CaLiYIn (F-43m)

This crystal was modelled from CaMgScIn (F-43m) by replacing Mg by Li, then replacing Sc by Y.

How was it computed?
The geometry is from r2SCAN (our DFT code, 500 eV cutoff) under symmetry constraints. Values from the hybrid HSE06 (our DFT code) and PBEsol (our DFT code) follow a separate relaxation.

Computing times, on virtual CPUs of a shared AMD EPYC server
Method | k-points | One run
r2SCAN (our DFT code) | 8×8×8 | 22 s on 1 CPU
PBEsol (our DFT code) | 8×8×8 | 13 s on 1 CPU
MS2 (GPAW) | 8×8×8 | not given
HSE06 (our DFT code) | 7×7×7 | 49 s on 2 CPUs
HSE12s+SOC (our DFT code) | 7×7×7 | 2 min on 8 CPUs
RPA@r2SCAN (VASP) | n/a | not given
One run is the wall time to compute the 4-atom cell from scratch, at fixed geometry with those k-points, plus any analysis of its bands, orbitals and charges, which differs between methods. The RPA's time for a cell covers about twenty starts of its program, on the primitive cell and several k-meshes, which count as one run.

HSE06 tends to make a metal's bands too wide and its moments too large, so a GGA is often nearer to measurement. The density of states is a broadened average over interpolated bands, and can be 20% or more from the value at the Fermi level itself.

Where are the atoms?
data_CaLiYIn
_symmetry_space_group_name_H-M 'F-43m'
_symmetry_Int_Tables_number 216
_cell_length_a 7.565
_cell_length_b 7.565
_cell_length_c 7.565
_cell_angle_alpha 90
_cell_angle_beta 90
_cell_angle_gamma 90
loop_
_atom_site_label
_atom_site_fract_x
_atom_site_fract_y
_atom_site_fract_z
Li1 0.25 0.25 0.25
Ca1 0 0 0
Y1 0 0 0.5
In1 0.25 0.25 0.75

What is known of its stability?
At 0 K, r2SCAN finds no imaginary vibration at the zone centre, though the machine-learned potential SevenNet-l3i5 finds a vibration that is very soft or unstable. The RPA's numerical error is about 5 meV per atom in a crystal with a clear gap and 15 in one without, or at times three times that, so it doesn't resolve smaller differences. In RPA@r2SCAN (VASP), at the r2SCAN geometry, this crystal's formation energy from the elements is −0.295 eV/atom.

What does the calculation predict?
Formation energy (eV/atom): r2SCAN gives −0.375, HSE06 gives −0.351, PBEsol gives −0.311
Volume per atom (Å³): r2SCAN gives 27.06, HSE06 gives 27.15, PBEsol gives 26.10
Bulk modulus (GPa): HSE06 gives 40, PBEsol gives 41
Density of states at E_F (states/eV per atom): r2SCAN gives 0.57, HSE06 gives 0.50, PBEsol gives 0.65
Shear modulus (GPa): HSE06 gives 29, PBEsol gives 27
Debye temperature from elasticity (K): HSE06 gives 302, PBEsol gives 290

It has no band gap in r2SCAN. It has none in HSE06 or HSE12s+SOC either.